Relaxed structures: Cd3HgS2Te2

In Cd3HgS2Te2, one Te atom in 8 (next to 1 Cd and 3 Hg) was replaced by P, I or Bi. All runs used one cell of 32 atoms, in which the atoms and the lattice relaxed.

Cd3HgS2Te2 (R3m), relaxed in HISS:
{"group": "R3m", "cell": {"a": 4.375, "c": 43.016}, "sites": [["Cd", "3a", 0, 0, 0.2459], ["Cd", "3a", 0, 0, 0.5043], ["Cd", "3a", 0, 0, 0.7459], ["Hg", "3a", 0, 0, 0.0043], ["S", "3a", 0, 0, 0.0633], ["S", "3a", 0, 0, 0.5631], ["Te", "3a", 0, 0, 0.3116], ["Te", "3a", 0, 0, 0.8116]]}

P substituting for Te (next to 1 Cd and 3 Hg) in Cd3HgS2Te2 (R3m), 1 in 8, spin-polarized, relaxed in r2SCAN:
{"group": "R3m", "cell": {"a": 8.707, "c": 43.059}, "sites": [["Cd", "3a", 0, 0, 0.0049], ["Cd", "3a", 0, 0, 0.2435], ["Cd", "3a", 0, 0, 0.7502], ["Cd", "9b", 0.0016, 0.5008, 0.0055], ["Cd", "9b", 0.0022, 0.5011, 0.2454], ["Cd", "9b", 0.167, 0.3341, 0.0804], ["Hg", "3a", 0, 0, 0.5008], ["Hg", "9b", 0.0463, 0.5232, 0.5029], ["P", "3a", 0, 0, 0.8098], ["S", "3a", 0, 0, 0.0635], ["S", "3a", 0, 0, 0.5618], ["S", "9b", 0.0019, 0.501, 0.5623], ["S", "9b", 0.1672, 0.3344, 0.3975], ["Te", "3a", 0, 0, 0.3105], ["Te", "9b", 0.0011, 0.5006, 0.3114], ["Te", "9b", 0.0128, 0.5064, 0.8129]]}

P substituting for Te (next to 1 Cd and 3 Hg) in Cd3HgS2Te2 (R3m), 1 in 8, spin-polarized, relaxed in PBEsol:
{"group": "R3m", "cell": {"a": 8.619, "c": 42.691}, "sites": [["Cd", "3a", 0, 0, 0.2505], ["Cd", "3a", 0, 0, 0.505], ["Cd", "3a", 0, 0, 0.7438], ["Cd", "9b", 0.0012, 0.5006, 0.5056], ["Cd", "9b", 0.0017, 0.5009, 0.7454], ["Cd", "9b", 0.1672, 0.3343, 0.5803], ["Hg", "3a", 0, 0, 0.0012], ["Hg", "9b", 0.0439, 0.5219, 0.0029], ["P", "3a", 0, 0, 0.31], ["S", "3a", 0, 0, 0.0618], ["S", "3a", 0, 0, 0.5635], ["S", "9b", 0.0017, 0.5009, 0.0623], ["S", "9b", 0.1674, 0.3348, 0.8975], ["Te", "3a", 0, 0, 0.8105], ["Te", "9b", 0.0012, 0.5006, 0.8113], ["Te", "9b", 0.0128, 0.5064, 0.3126]]}

I substituting for Te (next to 1 Cd and 3 Hg) in Cd3HgS2Te2 (R3m), 1 in 8, relaxed in r2SCAN:
{"group": "R3m", "cell": {"a": 8.819, "c": 43.645}, "sites": [["Cd", "3a", 0, 0, 0.2581], ["Cd", "3a", 0, 0, 0.7526], ["Cd", "3a", 0, 0, 0.9955], ["Cd", "9b", 0.0014, 0.5007, 0.9957], ["Cd", "9b", 0.0015, 0.5008, 0.7536], ["Cd", "9b", 0.1673, 0.3346, 0.5897], ["Hg", "3a", 0, 0, 0.4917], ["Hg", "9b", 0.0407, 0.5204, 0.4937], ["I", "3a", 0, 0, 0.1899], ["S", "3a", 0, 0, 0.4344], ["S", "3a", 0, 0, 0.9371], ["S", "9b", 0.0004, 0.5002, 0.9372], ["S", "9b", 0.1669, 0.3337, 0.7696], ["Te", "3a", 0, 0, 0.6877], ["Te", "9b", 0.0009, 0.5005, 0.6883], ["Te", "9b", 0.0105, 0.5053, 0.1899]]}

I substituting for Te (next to 1 Cd and 3 Hg) in Cd3HgS2Te2 (R3m), 1 in 8, relaxed in PBEsol:
{"group": "R3m", "cell": {"a": 8.731, "c": 43.189}, "sites": [["Cd", "3a", 0, 0, 0.2419], ["Cd", "3a", 0, 0, 0.5047], ["Cd", "3a", 0, 0, 0.747], ["Cd", "9b", 0.0013, 0.5007, 0.2437], ["Cd", "9b", 0.1672, 0.3344, 0.8377], ["Cd", "9b", 0.1675, 0.3351, 0.0797], ["Hg", "3a", 0, 0, 0.0084], ["Hg", "9b", 0.1849, 0.3697, 0.3394], ["I", "3a", 0, 0, 0.3104], ["S", "3a", 0, 0, 0.0657], ["S", "3a", 0, 0, 0.5631], ["S", "9b", 0.0006, 0.5003, 0.0637], ["S", "9b", 0.1668, 0.3336, 0.8963], ["Te", "3a", 0, 0, 0.8121], ["Te", "9b", 0.1671, 0.3343, 0.1451], ["Te", "9b", 0.1721, 0.3443, 0.6434]]}

I substituting for Te (next to 1 Cd and 3 Hg) in Cd3HgS2Te2 (R3m), 1 in 8, relaxed in HSE06:
{"group": "R3m", "cell": {"a": 8.831, "c": 43.66}, "sites": [["Cd", "3a", 0, 0, 0.0044], ["Cd", "3a", 0, 0, 0.2474], ["Cd", "3a", 0, 0, 0.7415], ["Cd", "9b", 0.0014, 0.5007, 0.7439], ["Cd", "9b", 0.167, 0.3341, 0.5798], ["Cd", "9b", 0.1672, 0.3344, 0.3376], ["Hg", "3a", 0, 0, 0.5075], ["Hg", "9b", 0.185, 0.3699, 0.8396], ["I", "3a", 0, 0, 0.8104], ["S", "3a", 0, 0, 0.0629], ["S", "3a", 0, 0, 0.5649], ["S", "9b", 0.0004, 0.5002, 0.5636], ["S", "9b", 0.1668, 0.3336, 0.3962], ["Te", "3a", 0, 0, 0.3123], ["Te", "9b", 0.167, 0.334, 0.6451], ["Te", "9b", 0.171, 0.3419, 0.1439]]}

Bi substituting for Te (next to 1 Cd and 3 Hg) in Cd3HgS2Te2 (R3m), 1 in 8, spin-polarized, relaxed in r2SCAN:
{"group": "R3m", "cell": {"a": 8.753, "c": 43.725}, "sites": [["Bi", "3a", 0, 0, 0.1931], ["Cd", "3a", 0, 0, 0.2593], ["Cd", "3a", 0, 0, 0.7538], ["Cd", "3a", 0, 0, 0.9955], ["Cd", "9b", 0.1673, 0.3346, 0.5868], ["Cd", "9b", 0.1679, 0.3358, 0.3291], ["Cd", "9b", 0.1697, 0.3393, 0.0868], ["Hg", "3a", 0, 0, 0.4994], ["Hg", "9b", 0.1769, 0.3539, 0.8263], ["S", "3a", 0, 0, 0.4386], ["S", "3a", 0, 0, 0.9372], ["S", "9b", 0.0003, 0.5001, 0.4351], ["S", "9b", 0.1688, 0.3376, 0.271], ["Te", "3a", 0, 0, 0.689], ["Te", "9b", 0.167, 0.334, 0.0217], ["Te", "9b", 0.1719, 0.3438, 0.5214]]}

Bi substituting for Te (next to 1 Cd and 3 Hg) in Cd3HgS2Te2 (R3m), 1 in 8, spin-polarized, relaxed in PBEsol:
{"group": "R3m", "cell": {"a": 8.665, "c": 43.348}, "sites": [["Bi", "3a", 0, 0, 0.8072], ["Cd", "3a", 0, 0, 0.0045], ["Cd", "3a", 0, 0, 0.2465], ["Cd", "3a", 0, 0, 0.7413], ["Cd", "9b", 0.001, 0.5005, 0.7463], ["Cd", "9b", 0.0019, 0.501, 0.0044], ["Cd", "9b", 0.0055, 0.5027, 0.2465], ["Hg", "3a", 0, 0, 0.5012], ["Hg", "9b", 0.0167, 0.5083, 0.5071], ["S", "3a", 0, 0, 0.0627], ["S", "3a", 0, 0, 0.5613], ["S", "9b", 0.004, 0.502, 0.0624], ["S", "9b", 0.1669, 0.3338, 0.8982], ["Te", "3a", 0, 0, 0.3111], ["Te", "9b", 0.0007, 0.5003, 0.3115], ["Te", "9b", 0.01, 0.505, 0.8117]]}
